Relaxed structures: In5P3As2

In In5P3As2, one In atom in 20 (site 3 of 3) was replaced by Zn, Ga or Pb. All runs used one cell of 40 atoms, in which the atoms and the lattice relaxed.

In5P3As2 (C2), relaxed in r2SCAN+rVV10 (our DFT code):
{"group": "C2", "cell": {"a": 13.329, "b": 5.964, "c": 9.426, "beta": 134.97}, "sites": [["As", "4c", 0.2, 0.4499, 0.6016], ["In", "2b", 0, 0.714, 0.5], ["In", "4c", 0.0942, 0.1998, 0.2925], ["In", "4c", 0.1978, 0.6933, 0.0941], ["P", "2a", 0, 0.45, 0], ["P", "4c", 0.1019, 0.95, 0.8034]]}

Zn substituting for In (site 3 of 3) in In5P3As2 (C2), 1 in 20, relaxed in r2SCAN (our DFT code):
40
Lattice="6.6626 5.9561 6.6573 6.6636 -5.9574 6.6574 6.6718 -5.9573 -6.6654" pbc="T T T"
P 7.987 -6.246 -4.009
P 5.342 -3.266 -2.661
In 7.289 -4.806 -2.014
As 9.313 -3.262 -1.341
In 11.384 -4.788 -0.75
In 4.752 -1.744 -0.68
P 13.324 -3.281 -0.013
P 6.629 -0.207 0.103
In 8.572 -1.747 0.685
As 10.665 -6.262 1.317
As 4.009 -3.265 1.338
As 10.671 -0.293 1.347
In 12.702 -7.783 2
In 6.038 -4.806 2.004
In 12.707 -1.827 2.002
Zn 6.072 1.128 2.015
P 14.65 -6.263 2.674
P 7.975 -3.265 2.663
In 10.001 -4.683 3.317
In 3.373 -1.662 3.33
In 9.956 1.297 3.328
P 5.39 -0.208 3.88
P 12.028 -3.281 3.993
In 7.253 -1.785 4.63
In 7.292 4.09 4.606
In 13.96 -4.828 4.69
As 9.31 -6.265 5.304
As 15.998 -3.264 5.299
As 9.327 -0.311 5.323
In 18.055 -4.77 5.957
In 11.372 -1.833 6.009
P 6.677 -3.266 6.649
P 13.329 -0.311 6.654
In 8.661 -4.736 7.35
In 15.258 -1.835 7.382
In 8.606 1.188 7.357
As 10.801 -3.382 8.042
P 14.535 -3.369 9.287
In 10.009 -1.75 9.94
P 12.012 -0.31 10.645

Zn substituting for In (site 3 of 3) in In5P3As2 (C2), 1 in 20, relaxed in PBEsol (our DFT code):
40
Lattice="6.6324 5.9294 6.6266 6.6332 -5.9303 6.6265 6.6406 -5.9304 -6.6339" pbc="T T T"
P 7.95 -6.217 -3.992
P 5.318 -3.251 -2.647
In 7.254 -4.786 -2.005
As 9.27 -3.246 -1.336
In 11.332 -4.767 -0.748
In 4.734 -1.734 -0.678
P 13.261 -3.266 -0.013
P 6.596 -0.2 0.109
In 8.528 -1.738 0.682
As 10.615 -6.234 1.311
As 3.99 -3.25 1.333
As 10.621 -0.291 1.344
In 12.645 -7.75 1.992
In 6.012 -4.786 1.995
In 12.65 -1.82 1.994
Zn 6.049 1.119 2.007
P 14.582 -6.234 2.662
P 7.937 -3.249 2.65
In 9.955 -4.657 3.303
In 3.358 -1.649 3.315
In 9.909 1.298 3.315
P 5.368 -0.202 3.855
P 11.976 -3.266 3.976
In 7.216 -1.778 4.608
In 7.258 4.07 4.583
In 13.896 -4.809 4.669
As 9.266 -6.238 5.278
As 15.925 -3.248 5.274
As 9.284 -0.311 5.298
In 17.975 -4.748 5.931
In 11.321 -1.826 5.983
P 6.647 -3.251 6.618
P 13.268 -0.31 6.623
In 8.621 -4.711 7.316
In 8.564 1.183 7.323
In 15.186 -1.828 7.351
As 10.762 -3.375 8.01
P 14.46 -3.359 9.242
In 9.964 -1.739 9.89
P 11.958 -0.309 10.596

Zn substituting for In (site 3 of 3) in In5P3As2 (C2), 1 in 20, relaxed in HSE06 (our DFT code):
40
Lattice="6.6499 5.9768 6.6336 6.6412 -5.95 6.6182 6.6808 -5.9672 -6.6732" pbc="T T T"
P 7.984 -6.255 -4.024
P 5.348 -3.271 -2.672
In 7.294 -4.811 -2.034
As 9.313 -3.263 -1.363
In 11.384 -4.785 -0.777
In 4.751 -1.748 -0.696
P 13.317 -3.272 -0.049
P 6.627 -0.214 0.07
In 8.567 -1.748 0.657
As 10.654 -6.254 1.287
As 3.999 -3.264 1.321
As 10.659 -0.282 1.317
In 12.692 -7.781 1.955
In 6.028 -4.804 1.979
In 12.7 -1.819 1.962
Zn 6.074 1.137 1.991
P 14.631 -6.253 2.622
P 7.96 -3.259 2.633
In 9.985 -4.674 3.284
In 3.363 -1.663 3.313
In 9.958 1.312 3.295
P 5.367 -0.207 3.872
P 12.009 -3.267 3.95
In 13.941 -4.819 4.633
In 7.244 -1.781 4.598
In 7.285 4.111 4.586
As 15.971 -3.25 5.248
As 9.288 -6.254 5.265
As 9.308 -0.295 5.288
In 18.035 -4.754 5.892
In 11.363 -1.814 5.958
P 6.65 -3.256 6.614
P 13.309 -0.29 6.609
In 8.634 -4.728 7.308
In 15.243 -1.812 7.327
In 8.589 1.206 7.319
As 10.757 -3.351 7.992
P 14.518 -3.336 9.235
In 9.981 -1.724 9.895
P 11.982 -0.285 10.592

Ga substituting for In (site 3 of 3) in In5P3As2 (C2), 1 in 20, relaxed in r2SCAN (our DFT code):
40
Lattice="6.6668 5.9611 6.6603 6.6693 -5.966 6.6622 6.6704 -5.9639 -6.6614" pbc="T T T"
P 7.981 -6.248 -4.005
P 5.331 -3.261 -2.654
In 7.276 -4.805 -2.013
As 9.294 -3.26 -1.326
In 11.37 -4.77 -0.731
In 4.728 -1.751 -0.668
P 13.327 -3.296 0.002
P 6.634 -0.205 0.113
In 8.595 -1.749 0.715
As 10.67 -6.285 1.313
As 4.012 -3.279 1.343
As 10.686 -0.288 1.353
In 12.709 -7.795 2.01
In 6.043 -4.813 2.008
In 12.712 -1.832 2.009
Ga 6.046 1.15 2.012
P 14.658 -6.283 2.696
P 7.982 -3.278 2.668
In 10.01 -4.698 3.308
In 3.361 -1.665 3.308
In 9.97 1.269 3.348
P 5.396 -0.206 3.882
P 12.035 -3.296 3.992
In 7.287 -1.793 4.629
In 7.275 4.09 4.626
In 13.982 -4.809 4.69
As 9.311 -6.287 5.286
As 16.027 -3.263 5.3
As 9.34 -0.321 5.35
In 18.077 -4.771 5.971
In 11.402 -1.834 5.994
P 6.694 -3.262 6.651
P 13.337 -0.309 6.66
In 8.651 -4.775 7.336
In 15.263 -1.835 7.363
In 8.61 1.182 7.377
As 10.788 -3.378 8.041
P 14.543 -3.383 9.293
In 10.022 -1.746 9.98
P 12.025 -0.309 10.655

Ga substituting for In (site 3 of 3) in In5P3As2 (C2), 1 in 20, relaxed in PBEsol (our DFT code):
40
Lattice="6.6381 5.9357 6.6311 6.6406 -5.9405 6.6329 6.6422 -5.9385 -6.6327" pbc="T T T"
P 7.945 -6.221 -3.989
P 5.31 -3.247 -2.642
In 7.244 -4.787 -2.006
As 9.254 -3.246 -1.322
In 11.322 -4.75 -0.729
In 4.711 -1.744 -0.666
P 13.269 -3.282 0.001
P 6.606 -0.205 0.11
In 8.556 -1.741 0.712
As 10.624 -6.258 1.308
As 3.994 -3.266 1.338
As 10.641 -0.286 1.349
In 12.656 -7.764 2.001
In 6.019 -4.795 2
In 12.659 -1.826 2
Ga 6.022 1.143 2.003
P 14.594 -6.256 2.684
P 7.946 -3.264 2.656
In 9.967 -4.673 3.293
In 3.346 -1.653 3.294
In 9.927 1.269 3.335
P 5.373 -0.207 3.867
P 11.986 -3.282 3.975
In 7.253 -1.787 4.609
In 7.242 4.07 4.605
In 13.922 -4.791 4.668
As 9.27 -6.26 5.26
As 15.959 -3.249 5.275
As 9.3 -0.32 5.326
In 18.002 -4.751 5.944
In 11.355 -1.827 5.967
P 6.666 -3.248 6.621
P 13.28 -0.307 6.63
In 8.612 -4.754 7.303
In 15.195 -1.828 7.332
In 8.57 1.177 7.346
As 10.74 -3.364 8.007
P 14.482 -3.367 9.252
In 9.979 -1.734 9.935
P 11.975 -0.308 10.608

Ga substituting for In (site 3 of 3) in In5P3As2 (C2), 1 in 20, relaxed in HSE06 (VASP):
40
Lattice="6.6533 5.9538 6.6492 6.6572 -5.9584 6.6493 6.6561 -5.9582 -6.6481" pbc="T T T"
P 7.964 -6.243 -3.996
P 5.321 -3.259 -2.649
In 7.262 -4.801 -2.009
As 9.276 -3.259 -1.323
In 11.348 -4.766 -0.727
In 4.718 -1.752 -0.668
P 13.3 -3.293 0.004
P 6.621 -0.21 0.108
In 8.577 -1.75 0.714
As 10.649 -6.277 1.313
As 4.004 -3.276 1.341
As 10.664 -0.29 1.351
In 12.685 -7.787 2.007
In 6.032 -4.808 2.005
In 12.687 -1.831 2.007
Ga 6.034 1.149 2.009
P 14.628 -6.275 2.691
P 7.966 -3.275 2.664
In 9.99 -4.692 3.303
In 3.353 -1.664 3.303
In 9.951 1.267 3.342
P 5.384 -0.211 3.881
P 12.011 -3.292 3.986
In 7.273 -1.794 4.622
In 7.261 4.087 4.619
In 13.952 -4.805 4.68
As 9.293 -6.278 5.278
As 15.993 -3.261 5.293
As 9.321 -0.32 5.34
In 18.04 -4.767 5.961
In 11.379 -1.83 5.982
P 6.681 -3.26 6.639
P 13.31 -0.309 6.649
In 8.633 -4.769 7.323
In 15.233 -1.831 7.35
In 8.593 1.181 7.363
As 10.763 -3.37 8.026
P 14.52 -3.374 9.278
In 10.002 -1.741 9.963
P 12.002 -0.308 10.636

Pb substituting for In (site 3 of 3) in In5P3As2 (C2), 1 in 20, relaxed in r2SCAN (our DFT code):
40
Lattice="6.7182 6.0155 6.7201 6.7158 -6.0088 6.7164 6.7201 -6.0129 -6.7244" pbc="T T T"
P 8.042 -6.327 -4.02
In 10.055 -7.77 -3.349
P 5.418 -3.326 -2.708
In 7.366 -4.853 -2.027
As 9.422 -3.325 -1.373
In 11.489 -4.805 -0.672
In 4.74 -1.842 -0.728
P 6.751 -0.391 -0.114
P 13.418 -9.333 0.004
In 8.702 -7.78 0.682
In 8.706 -1.841 0.681
As 10.756 -0.31 1.338
As 10.77 -6.296 1.374
As 4.042 -3.308 1.352
In 12.806 -7.854 2.019
In 6.084 -4.846 2.023
In 12.802 -1.84 2.022
Pb 6.084 1.163 2.022
P 14.751 -6.296 2.659
P 8.038 -3.308 2.687
In 10.104 1.285 3.338
In 16.778 -7.693 3.371
In 10.071 -4.72 3.372
P 12.103 -3.291 4.026
P 5.36 -0.384 4.135
In 14.052 -4.845 4.653
In 7.363 -1.874 4.711
In 7.364 4.211 4.719
As 9.381 -0.279 5.336
As 9.408 -6.289 5.389
As 16.084 -3.323 5.376
In 18.175 -4.807 6.01
In 11.463 -1.764 5.99
P 13.436 -0.288 6.717
P 6.729 2.722 6.719
In 8.654 -4.815 7.437
In 8.689 1.21 7.401
As 10.662 -3.215 8.041
P 14.853 -3.207 9.439
P 12.113 -0.286 10.747

Pb substituting for In (site 3 of 3) in In5P3As2 (C2), 1 in 20, relaxed in PBEsol (our DFT code):
40
Lattice="6.6884 5.9875 6.6889 6.6874 -5.9833 6.686 6.6912 -5.9865 -6.6927" pbc="T T T"
P 8.005 -6.299 -4
In 10.013 -7.729 -3.335
P 5.394 -3.309 -2.694
In 7.331 -4.833 -2.018
As 9.378 -3.31 -1.366
In 11.441 -4.784 -0.67
In 4.722 -1.832 -0.723
P 6.72 -0.382 -0.102
P 13.363 -9.29 0.004
In 8.66 -7.748 0.678
In 8.666 -1.832 0.683
As 4.026 -3.294 1.348
As 10.712 -0.31 1.333
As 10.724 -6.273 1.367
In 12.753 -7.823 2.012
In 6.06 -4.828 2.015
In 12.749 -1.836 2.014
Pb 6.054 1.159 2.012
P 14.685 -6.271 2.65
P 8.002 -3.295 2.675
In 10.059 1.281 3.325
In 16.707 -7.657 3.36
In 10.029 -4.696 3.354
P 12.052 -3.279 4.007
P 5.343 -0.377 4.109
In 13.991 -4.825 4.634
In 7.332 -1.868 4.688
In 7.328 4.185 4.696
As 16.018 -3.31 5.349
As 9.341 -0.28 5.314
As 9.367 -6.265 5.359
In 18.101 -4.788 5.982
In 11.418 -1.759 5.961
P 13.377 -0.288 6.687
P 6.7 2.708 6.688
In 8.613 -4.799 7.401
In 8.649 1.202 7.371
As 10.616 -3.205 8.006
P 14.78 -3.203 9.392
P 12.064 -0.288 10.698

Pb substituting for In (site 3 of 3) in In5P3As2 (C2), 1 in 20, relaxed in r2SCAN+rVV10 (our DFT code):
40
Lattice="6.6917 5.9924 6.6942 6.6892 -5.9853 6.6903 6.6938 -5.9897 -6.6988" pbc="T T T"
P 8.009 -6.303 -4.004
In 10.015 -7.739 -3.336
P 5.396 -3.313 -2.699
In 7.338 -4.834 -2.019
As 9.386 -3.313 -1.369
In 11.446 -4.786 -0.67
In 4.72 -1.836 -0.726
P 6.723 -0.39 -0.114
P 13.366 -9.297 0.004
In 8.668 -7.749 0.677
In 8.672 -1.834 0.678
As 4.027 -3.295 1.348
As 10.713 -0.31 1.331
As 10.727 -6.271 1.369
In 12.756 -7.823 2.011
In 6.06 -4.828 2.015
In 12.752 -1.833 2.013
Pb 6.061 1.157 2.013
P 14.692 -6.271 2.647
P 8.006 -3.295 2.676
In 10.063 1.281 3.323
In 16.712 -7.662 3.359
In 10.031 -4.701 3.359
P 12.055 -3.278 4.01
P 5.339 -0.382 4.12
In 13.996 -4.826 4.634
In 7.335 -1.868 4.693
In 7.335 4.195 4.701
As 9.344 -0.277 5.314
As 9.371 -6.264 5.369
As 16.02 -3.311 5.354
In 18.103 -4.787 5.986
In 11.417 -1.757 5.967
P 13.382 -0.286 6.691
P 6.704 2.712 6.693
In 8.62 -4.796 7.41
In 8.656 1.205 7.372
As 10.621 -3.202 8.012
P 14.793 -3.194 9.402
P 12.066 -0.284 10.705

Pb substituting for In (site 3 of 3) in In5P3As2 (C2), 1 in 20, relaxed in HSE06 (VASP):
40
Lattice="6.7053 6.0083 6.7089 6.7067 -6.0038 6.7034 6.7069 -6.0099 -6.7091" pbc="T T T"
P 8.025 -6.319 -4.011
In 10.037 -7.757 -3.349
P 5.401 -3.318 -2.697
In 7.347 -4.848 -2.022
As 9.396 -3.319 -1.362
In 11.464 -4.801 -0.673
In 4.732 -1.835 -0.719
P 6.735 -0.376 -0.087
P 13.401 -9.323 0.005
In 8.691 -1.834 0.692
As 10.74 -0.309 1.342
As 10.749 -6.3 1.365
As 4.037 -3.306 1.351
In 12.785 -7.85 2.018
In 6.076 -4.844 2.02
In 12.781 -1.842 2.021
Pb 6.067 1.165 2.018
P 14.726 -6.297 2.666
P 8.024 -3.308 2.684
In 10.082 1.278 3.341
In 16.751 -7.693 3.373
In 10.056 -4.72 3.36
P 12.084 -3.296 4.018
P 5.358 -0.369 4.108
In 14.034 -4.839 4.651
In 7.353 -1.87 4.699
In 7.342 4.196 4.711
As 9.369 -0.287 5.337
As 9.39 -6.293 5.37
As 16.066 -3.317 5.364
In 18.149 -4.806 6.002
In 11.451 -1.77 5.977
P 13.412 -0.293 6.708
P 6.716 2.713 6.709
In 8.64 -4.818 7.414
In 15.387 -1.773 7.387
In 8.673 1.205 7.395
As 10.654 -3.224 8.029
P 14.811 -3.226 9.419
P 12.094 -0.291 10.728
